Relaxed structures: Ir

In pure Ir, one Ir atom in 27 was replaced by Fe, Cu or Pd. All runs used one cell of 27 atoms, in which the atoms and the lattice relaxed.

Fe substituting for Ir in Ir (Fm-3m), 1 in 27, spin-polarized, relaxed in PBE (VASP):
{"group": "Fm-3m", "cell": {"a": 11.59}, "sites": [["Fe", "4a", 0, 0, 0], ["Ir", "24e", 0, 0, 0.333], ["Ir", "32f", 0.167, 0.167, 0.333], ["Ir", "48h", 0, 0.1654, 0.1654]]}

Cu substituting for Ir in Ir (Fm-3m), 1 in 27, relaxed in PBE (VASP):
{"group": "Fm-3m", "cell": {"a": 11.6}, "sites": [["Cu", "4a", 0, 0, 0], ["Ir", "24e", 0, 0, 0.3323], ["Ir", "32f", 0.1669, 0.1669, 0.3331], ["Ir", "48h", 0, 0.1668, 0.1668]]}
